Tetragonal BaAuCdGe2 from first principles

This crystal was built from BaAuAgGe2 (I-4m2) by replacing Ag by Cd.

r2SCAN: meta-GGA DFT (our DFT code), gave the structure
PBEsol: plane-wave DFT (our DFT code), relaxed for itself

Computing times, on virtual CPUs of a shared AMD EPYC server
Method | k-points | One run
r2SCAN (our DFT code) | 8×8×8 | 64 s on 1 CPU
PBEsol (our DFT code) | 8×8×8 | 39 s on 1 CPU
SCAN+rVV10 (VASP) | 8×8×8 | not given
LAK (VASP) | 8×8×8 | not given
HSE06 (our DFT code) | 7×7×7 | 68 s on 6 CPUs
HSE03 (our DFT code) | 7×7×7 | 61 s on 6 CPUs
One run is the wall time to compute the 5-atom cell from scratch, at fixed geometry with those k-points, plus any analysis of its bands, orbitals and charges, which differs between methods.

The plasma energy is the unscreened one, from the bands' slopes on the Fermi surface, which was sampled on a fine grid of its own, and not on the k-mesh. It is not the plasmon's energy, which is shifted by transitions between bands. Among metals that have been measured, Drude fits to optical data mostly come within 10% of such values for simple and noble metals. They are up to about 40% lower for transition metals and their compounds, and lower still for strongly correlated ones. The mean over directions is a root mean square. Spin-orbit coupling can matter with Au: in tests on metals with 5d elements, it lowered the plasma energy by 5% typically and 17% at most. The resistivity is only the part that phonons cause in a perfect, ordered crystal, by the Boltzmann equation with harmonic phonons and no thermal expansion. In tests, half of 74 compounds measured 1.1 to 2 times r2SCAN's value, or 1.2 to 2.1 times PBEsol's, in part from their defects. A quarter measured more, carbides often several times as much, and a few about a third less than was computed. Spin-orbit coupling is left out, and can matter with Au: in tests with Ta, W, Re, Ir and Pt, leaving it out put the resistivity 4 to 36% low. The mean over directions is the inverse of the mean conductivity, and is near a polycrystal's value.

{"space_group": "I-4m2 (No. 119)", "abc_angstrom": [4.617, 4.617, 11.104], "angles": [90, 90, 90], "sites": [["Ge", "4e", 0, 0, 0.3843], ["Cd", "2c", 0, 0.5, 0.25], ["Ba", "2a", 0, 0, 0], ["Au", "2d", 0.5, 0, 0.25]]}

Property | r2SCAN | PBEsol
Formation energy (eV/atom) | −0.484 | −0.481
Volume per atom (Å³) | 23.67 | 22.86
Resistivity from phonons at 300 K (mean over directions), in μΩ cm | 27.6 | 24.7
Drude plasma energy (mean over directions), in eV | 4.53 | 4.52

It has no band gap in r2SCAN. It has none in HSE06 or HSE03 either.

At 0 K, r2SCAN finds no imaginary vibration in a supercell of 135 atoms.